Crystal record: BiPS4 (Cmcm)

This crystal was derived from BiPO4 (P21/m) by replacing O by S.

The geometry is from r2SCAN (our DFT code, 500 eV cutoff) under symmetry constraints. Single-point runs followed with the hybrid PBE0@PBE (GPAW). Values from PBEsol (our DFT code) follow a separate relaxation.

Computing times, on virtual CPUs of a shared Intel Xeon (Granite Rapids) server
Method | k-points | One run
r2SCAN (our DFT code) | 4×3×4 | 78 s on 1 CPU
r2SCAN (VASP) | 4×3×4 | not given
PBEsol (our DFT code) | 4×3×4 | 53 s on 1 CPU
LAK (VASP) | 4×3×4 | not given
PBE0@PBE (GPAW) | 3×2×3 | not given
One run is the wall time to compute the 12-atom cell from scratch, at fixed geometry with those k-points, plus any analysis of its bands, orbitals and charges, which differs between methods.

A machine-learned potential finds that this structure, once disturbed, distorts and gains at least 41 meV per atom. The PBE0@PBE k-mesh misses a band edge, which was reached by a step of 0.46 eV along the r2SCAN bands. Spin-orbit coupling is left out of the properties listed below, though the crystal holds Bi. The formation energy's elemental references include orthorhombic P and the S8 molecule. In PBEsol, the valence edge lies off the points of symmetry and was only roughly located, which at times puts the hole mass 10% or more off.

Band gap (eV): r2SCAN gives 1.51, PBE0@PBE gives 2.76, PBEsol gives 1.01
Formation energy (eV/atom): r2SCAN gives −0.305, PBEsol gives −0.248
Volume per atom (Å³): r2SCAN gives 26.28, PBEsol gives 24.61
Harmonic-mean hole mass (m_e): r2SCAN gives 1.25, PBEsol gives 0.98
Highest TO phonon at Γ (cm⁻¹): PBEsol gives 550

In r2SCAN the gap is indirect; the valence edge is mainly S p; the conduction edge is mainly Bi p and S p.

At 0 K, PBEsol finds it unstable, with imaginary vibration at the zone centre (down to 33i cm⁻¹).

The crystal is orthorhombic (Cmcm). Its primitive cell in extended XYZ format, in Å:
12
Lattice="5.7719 0 -0.1124 0 9.5464 0 -0.6554 0 5.7357" pbc="T T T"
S 0.961 4.002 1.056
S 3.602 7.16 1.611
S 4.156 8.776 4.568
S 4.156 5.544 4.568
S 0.961 0.771 1.056
S 1.515 2.387 4.012
S 3.852 2.387 1.886
S 1.265 7.16 3.738
P 1.845 2.387 2.028
P 3.272 7.16 3.596
Bi 4.677 2.387 5.14
Bi 0.44 7.16 0.483